Relaxed structures: Mg2BiPO6

In Mg2BiPO6, a fraction x of the Bi atoms was replaced by Sb. Every composition used one cell of 20 atoms with 2 of these sites, and the atoms and the lattice relaxed.

Mg2BiPO6 (Cmcm), relaxed in HSE06 (VASP):
{"group": "Cmcm", "cell": {"a": 7.802, "b": 11.98, "c": 5.274}, "sites": [["Bi", "4c", 0, 0.0958, 0.75], ["Mg", "8g", 0.1957, 0.403, 0.75], ["O", "8e", 0.1707, 0, 0], ["O", "8f", 0, 0.3753, 0.0083], ["O", "8g", 0.1612, 0.2307, 0.25], ["P", "4c", 0, 0.3015, 0.25]]}

Mg2BiPO6 (Cmcm), relaxed in PBEsol (VASP):
{"group": "Cmcm", "cell": {"a": 7.814, "b": 11.919, "c": 5.281}, "sites": [["Bi", "4c", 0, 0.0978, 0.75], ["Mg", "8g", 0.1955, 0.4038, 0.75], ["O", "8e", 0.1715, 0, 0], ["O", "8f", 0, 0.3773, 0.0066], ["O", "8g", 0.1632, 0.2314, 0.25], ["P", "4c", 0, 0.3025, 0.25]]}

Mg2BiPO6 (Cmcm), relaxed in r2SCAN (VASP):
{"group": "Cmcm", "cell": {"a": 7.782, "b": 11.917, "c": 5.279}, "sites": [["Bi", "4c", 0, 0.0978, 0.75], ["Mg", "8g", 0.1952, 0.4038, 0.75], ["O", "8e", 0.1721, 0, 0], ["O", "8f", 0, 0.3761, 0.0078], ["O", "8g", 0.1622, 0.2307, 0.25], ["P", "4c", 0, 0.3019, 0.25]]}

Mg2BiPO6 (Cmcm), relaxed in SOGGA11 (VASP):
{"group": "Cmcm", "cell": {"a": 8.018, "b": 12.642, "c": 5.356}, "sites": [["Bi", "4c", 0, 0.0852, 0.75], ["Mg", "8g", 0.1987, 0.3962, 0.75], ["O", "8e", 0.1735, 0, 0], ["O", "8f", 0, 0.3675, 0.011], ["O", "8g", 0.1559, 0.2284, 0.25], ["P", "4c", 0, 0.2967, 0.25]]}

Mg4BiSbP2O12 (Amm2), relaxed in PBEsol (VASP):
{"group": "Amm2", "cell": {"a": 5.252, "b": 7.804, "c": 11.914}, "sites": [["Bi", "2b", 0.5, 0, 0.1015], ["Mg", "4d", 0, 0.1928, 0.5979], ["Mg", "4e", 0.5, 0.198, 0.4025], ["O", "4c", 0.2445, 0, 0.3767], ["O", "4c", 0.258, 0, 0.6195], ["O", "4d", 0, 0.162, 0.2299], ["O", "4e", 0.5, 0.1647, 0.7657], ["O", "8f", 0.2463, 0.1675, 0.0003], ["P", "2a", 0, 0, 0.3018], ["P", "2b", 0.5, 0, 0.6961], ["Sb", "2a", 0, 0, 0.9146]]}

Mg4BiSbP2O12 (Amm2), relaxed in r2SCAN (VASP):
{"group": "Amm2", "cell": {"a": 5.248, "b": 7.77, "c": 11.911}, "sites": [["Bi", "2b", 0.5, 0, 0.1016], ["Mg", "4d", 0, 0.1924, 0.598], ["Mg", "4e", 0.5, 0.1979, 0.4024], ["O", "4c", 0.2433, 0, 0.3756], ["O", "4c", 0.2591, 0, 0.6206], ["O", "4d", 0, 0.161, 0.2292], ["O", "4e", 0.5, 0.1639, 0.7662], ["O", "8f", 0.246, 0.1678, 0.0003], ["P", "2a", 0, 0, 0.3012], ["P", "2b", 0.5, 0, 0.6966], ["Sb", "2a", 0, 0, 0.9154]]}

Mg4BiSbP2O12 (Amm2), relaxed in SOGGA11 (VASP):
{"group": "Amm2", "cell": {"a": 5.326, "b": 7.998, "c": 12.695}, "sites": [["Bi", "2b", 0.5, 0, 0.0892], ["Mg", "4d", 0, 0.1949, 0.6066], ["Mg", "4e", 0.5, 0.2011, 0.3927], ["O", "4c", 0.2402, 0, 0.3665], ["O", "4c", 0.2612, 0, 0.6294], ["O", "4d", 0, 0.1553, 0.2274], ["O", "4e", 0.5, 0.1573, 0.7676], ["O", "8f", 0.2466, 0.1693, 0.0014], ["P", "2a", 0, 0, 0.2958], ["P", "2b", 0.5, 0, 0.7011], ["Sb", "2a", 0, 0, 0.9281]]}

Mg2SbPO6 (Cmcm), relaxed in PBEsol (VASP):
{"group": "Cmcm", "cell": {"a": 7.814, "b": 11.907, "c": 5.221}, "sites": [["Mg", "8g", 0.1946, 0.4003, 0.75], ["O", "8e", 0.1641, 0, 0], ["O", "8f", 0, 0.3796, 0.0068], ["O", "8g", 0.1631, 0.2325, 0.25], ["P", "4c", 0, 0.3028, 0.25], ["Sb", "4c", 0, 0.0884, 0.75]]}

Mg2SbPO6 (Cmcm), relaxed in SOGGA11 (VASP):
{"group": "Cmcm", "cell": {"a": 8.004, "b": 12.786, "c": 5.301}, "sites": [["Mg", "8g", 0.1962, 0.3887, 0.75], ["O", "8e", 0.1655, 0, 0], ["O", "8f", 0, 0.3691, 0.0101], ["O", "8g", 0.1563, 0.2312, 0.25], ["P", "4c", 0, 0.2976, 0.25], ["Sb", "4c", 0, 0.0746, 0.75]]}
